Relaxed structures: TiS3

In TiS3, one S atom in 24 (site 2 of 3) was replaced by Rh or Ir. All runs used one cell of 32 atoms, in which the atoms and the lattice relaxed.

Rh substituting for S (site 2 of 3) in TiS3 (P21/m), 1 in 24, spin-polarized, relaxed in r2SCAN+D3(BJ):
32
Lattice="4.9302 6.7891 0.1148 4.9302 -6.7891 0.1148 -3.9761 0 -8.7106" pbc="T T T"
S 2.81 0.955 -7.298
S 2.81 4.137 -7.298
S -2.106 0.831 -7.249
S 0.791 -2.534 -7.081
S 2.824 -2.528 -7.134
S 0.781 0.821 -7.063
S 0.781 4.271 -7.063
S 5.721 0.836 -6.966
Ti 1.806 -4.243 -5.642
Ti 1.813 -0.878 -5.596
Ti 1.787 2.546 -5.634
Ti 1.813 5.97 -5.596
S -0.692 -0.9 -4.817
S 4.226 -4.243 -4.693
S 4.239 -0.797 -4.702
S 4.228 2.546 -4.681
S 1.769 -2.572 -3.83
S 1.745 0.865 -3.838
S 1.745 4.227 -3.838
S 6.699 0.875 -3.715
Ti -0.737 0.811 -3.064
Ti 4.193 -2.508 -2.949
Ti 4.188 0.868 -2.888
Ti 4.188 4.223 -2.888
S 0.258 -0.829 -1.531
S 5.253 2.546 -1.459
S 3.164 -0.883 -1.412
S 5.188 -0.868 -1.416
S 3.146 2.546 -1.397
S 4.418 -4.243 -1.339
S 8.094 -0.814 -1.297
Rh 7.209 2.546 -0.319

Rh substituting for S (site 2 of 3) in TiS3 (P21/m), 1 in 24, spin-polarized, relaxed in rVV10:
32
Lattice="4.9959 6.8857 0.1596 4.9959 -6.8857 0.1596 -4.1049 0 -8.8532" pbc="T T T"
S -2.145 0.838 -7.352
S 2.837 0.988 -7.401
S 2.837 4.177 -7.401
S 0.785 -2.571 -7.166
S 2.85 -2.559 -7.192
S 0.781 0.825 -7.13
S 0.781 4.339 -7.13
S 5.78 0.849 -7.006
Ti 1.799 -4.304 -5.701
Ti 1.785 2.582 -5.688
Ti 1.807 -0.905 -5.635
Ti 1.807 6.069 -5.635
S -0.74 -0.913 -4.873
S 4.235 -4.304 -4.703
S 4.256 -0.808 -4.714
S 4.242 2.582 -4.701
S 1.74 -2.615 -3.857
S 1.721 0.874 -3.871
S 1.721 4.291 -3.871
S 6.736 0.893 -3.697
Ti -0.816 0.824 -3.095
Ti 4.18 -2.545 -2.935
Ti 4.184 0.886 -2.878
Ti 4.184 4.278 -2.878
S 0.177 -0.848 -1.533
S 3.117 -0.89 -1.408
S 5.173 -0.873 -1.373
S 3.113 2.582 -1.384
S 5.275 2.582 -1.424
S 4.533 -4.304 -1.325
S 8.113 -0.831 -1.248
Rh 7.344 2.582 -0.34

Rh substituting for S (site 2 of 3) in TiS3 (P21/m), 1 in 24, spin-polarized, relaxed in r2SCAN+D3(BJ)-ATM:
32
Lattice="4.9435 6.8003 0.1078 4.9435 -6.8003 0.1078 -3.9733 0 -8.7557" pbc="T T T"
S -2.108 0.831 -7.274
S 2.82 0.955 -7.331
S 2.82 4.145 -7.331
S 2.836 -2.531 -7.167
S 0.802 -2.54 -7.113
S 0.79 0.82 -7.094
S 0.79 4.28 -7.094
S 5.746 0.84 -7.005
Ti 1.82 -4.25 -5.672
Ti 1.798 2.55 -5.667
Ti 1.824 -0.88 -5.626
Ti 1.824 5.98 -5.626
S -0.687 -0.905 -4.843
S 4.25 -4.25 -4.728
S 4.256 -0.795 -4.735
S 4.248 2.55 -4.712
S 1.785 -2.575 -3.86
S 1.76 0.868 -3.867
S 1.76 4.232 -3.867
S 6.729 0.875 -3.753
Ti -0.725 0.81 -3.093
Ti 4.219 -2.51 -2.985
Ti 4.212 0.87 -2.919
Ti 4.212 4.23 -2.919
S 0.269 -0.827 -1.552
S 5.278 2.55 -1.485
S 4.381 -4.25 -1.375
S 3.188 -0.882 -1.445
S 5.212 -0.873 -1.445
S 3.173 2.55 -1.424
S 8.131 -0.818 -1.337
Rh 7.205 2.55 -0.297

Ir substituting for S (site 2 of 3) in TiS3 (P21/m), 1 in 24, spin-polarized, relaxed in r2SCAN+D3(BJ):
32
Lattice="4.8933 6.7948 0.1519 4.8933 -6.7948 0.1519 -4.0078 0 -8.7907" pbc="T T T"
S -2.159 0.839 -7.295
S 2.748 0.901 -7.194
S 2.748 4.195 -7.194
S 0.706 -2.521 -7.098
S 2.734 -2.537 -7.143
S 0.715 0.867 -7.1
S 0.715 4.229 -7.1
S 5.599 0.823 -6.947
Ti 1.711 -4.247 -5.65
Ti 1.729 -0.827 -5.634
Ti 1.715 2.548 -5.61
Ti 1.729 5.923 -5.634
S -0.758 -0.836 -4.797
S 4.138 2.548 -4.657
S 4.101 -4.247 -4.634
S 4.135 -0.863 -4.645
S 1.672 -2.514 -3.896
S 1.668 0.877 -3.825
S 1.668 4.219 -3.825
S 6.565 0.815 -3.744
Ti 4.126 0.833 -2.904
Ti 4.126 4.263 -2.904
Ti 4.008 -5.909 -2.826
Ti 4.008 -2.585 -2.826
S 5.403 2.548 -1.611
S 0.138 -0.843 -1.489
S 3.009 -0.814 -1.424
S 4.861 -4.247 -1.279
S 5.032 -0.855 -1.337
S 7.902 -0.884 -1.273
S 3.333 2.548 -1.203
Ir 2.636 -4.247 -1.093

Ir substituting for S (site 2 of 3) in TiS3 (P21/m), 1 in 24, spin-polarized, relaxed in rVV10:
32
Lattice="4.9655 6.8779 0.2015 4.9655 -6.8779 0.2015 -4.1508 0 -8.9556" pbc="T T T"
S -2.202 0.847 -7.417
S 2.771 0.915 -7.275
S 2.771 4.243 -7.275
S 0.703 -2.553 -7.2
S 2.764 -2.566 -7.215
S 0.706 0.877 -7.19
S 0.706 4.281 -7.19
S 5.668 0.834 -6.999
Ti 1.707 -4.299 -5.719
Ti 1.722 -0.839 -5.701
Ti 1.709 2.579 -5.673
Ti 1.722 5.997 -5.701
S -0.809 -0.847 -4.869
S 4.122 -4.299 -4.655
S 4.156 -0.872 -4.668
S 4.162 2.579 -4.683
S 1.651 -2.542 -3.94
S 1.647 0.886 -3.866
S 1.647 4.272 -3.866
S 6.616 0.823 -3.739
Ti 4.135 0.844 -2.905
Ti 4.135 4.315 -2.905
Ti 4.01 -5.974 -2.817
Ti 4.01 -2.624 -2.817
S 5.44 2.579 -1.59
S 0.06 -0.856 -1.496
S 2.975 -0.817 -1.422
S 4.883 -4.299 -1.26
S 5.026 -0.864 -1.294
S 7.94 -0.903 -1.221
S 3.311 2.579 -1.195
Ir 2.616 -4.299 -1.08

Ir substituting for S (site 2 of 3) in TiS3 (P21/m), 1 in 24, spin-polarized, relaxed in r2SCAN+D3(BJ)-ATM:
32
Lattice="4.9058 6.8037 0.1478 4.9058 -6.8037 0.1478 -4.0092 0 -8.8354" pbc="T T T"
S -2.164 0.84 -7.32
S 2.742 -2.541 -7.172
S 2.754 0.899 -7.218
S 2.754 4.204 -7.218
S 0.713 -2.525 -7.13
S 0.721 0.868 -7.128
S 0.721 4.234 -7.128
S 5.619 0.824 -6.982
Ti 1.718 -4.252 -5.677
Ti 1.736 -0.828 -5.661
Ti 1.736 5.931 -5.661
Ti 1.723 2.551 -5.636
S -0.756 -0.838 -4.819
S 4.115 -4.252 -4.661
S 4.15 -0.863 -4.671
S 4.154 2.551 -4.683
S 1.68 -2.517 -3.923
S 1.678 0.878 -3.851
S 1.678 4.225 -3.851
S 6.586 0.816 -3.776
Ti 4.022 -5.917 -2.853
Ti 4.022 -2.588 -2.853
Ti 4.144 0.834 -2.93
Ti 4.144 4.269 -2.93
S 5.427 2.551 -1.638
S 0.141 -0.843 -1.508
S 5.047 -0.858 -1.361
S 3.024 -0.817 -1.449
S 4.876 -4.252 -1.303
S 7.93 -0.884 -1.301
S 3.356 2.551 -1.224
Ir 2.651 -4.252 -1.123
